Relaxed structures: PbSn2O3

In PbSn2O3, every Pb atom was replaced by Ca, Sr or Ba. Each began in the structure of PbSn2O3, and the atoms and the lattice relaxed within its symmetry.

PbSn2O3 (P4/nmm), relaxed in LDA (SIESTA):
{"group": "P4/nmm", "origin": 2, "cell": {"a": 3.866, "c": 14.317}, "sites": [["O", "2a", 0.25, 0.75, 0], ["O", "4f", 0.25, 0.75, 0.3222], ["Pb", "2c", 0.25, 0.25, 0.4094], ["Sn", "2c", 0.25, 0.25, 0.0797], ["Sn", "2c", 0.25, 0.25, 0.7571]]}

CaSn2O3 (P4/nmm), unstable to distortion according to a learned potential, relaxed in LDA (SIESTA):
{"group": "P4/nmm", "origin": 2, "cell": {"a": 3.959, "c": 12.159}, "sites": [["Ca", "2c", 0.25, 0.25, 0.4495], ["O", "2a", 0.25, 0.75, 0], ["O", "4f", 0.25, 0.75, 0.3748], ["Sn", "2c", 0.25, 0.25, 0.091], ["Sn", "2c", 0.25, 0.25, 0.7187]]}

SrSn2O3 (P4/nmm), relaxed in LDA (SIESTA):
{"group": "P4/nmm", "origin": 2, "cell": {"a": 3.923, "c": 15.585}, "sites": [["O", "2a", 0.25, 0.75, 0], ["O", "4f", 0.25, 0.75, 0.2883], ["Sn", "2c", 0.25, 0.25, 0.0724], ["Sn", "2c", 0.25, 0.25, 0.7773], ["Sr", "2c", 0.25, 0.25, 0.3655]]}

BaSn2O3 (P4/nmm), relaxed in LDA (SIESTA):
{"group": "P4/nmm", "origin": 2, "cell": {"a": 3.956, "c": 15.754}, "sites": [["Ba", "2c", 0.25, 0.25, 0.3713], ["O", "2a", 0.25, 0.75, 0], ["O", "4f", 0.25, 0.75, 0.2841], ["Sn", "2c", 0.25, 0.25, 0.0706], ["Sn", "2c", 0.25, 0.25, 0.7823]]}

CaSn2O3 (P4/nmm), held on the lattice of PbSn2O3, relaxed in rev-vdW-DF2 (VASP):
{"group": "P4/nmm", "origin": 2, "cell": {"a": 3.899, "c": 14.877}, "sites": [["Ca", "2c", 0.25, 0.25, 0.3804], ["O", "2a", 0.25, 0.75, 0], ["O", "4f", 0.25, 0.75, 0.3143], ["Sn", "2c", 0.25, 0.25, 0.077], ["Sn", "2c", 0.25, 0.25, 0.7566]]}
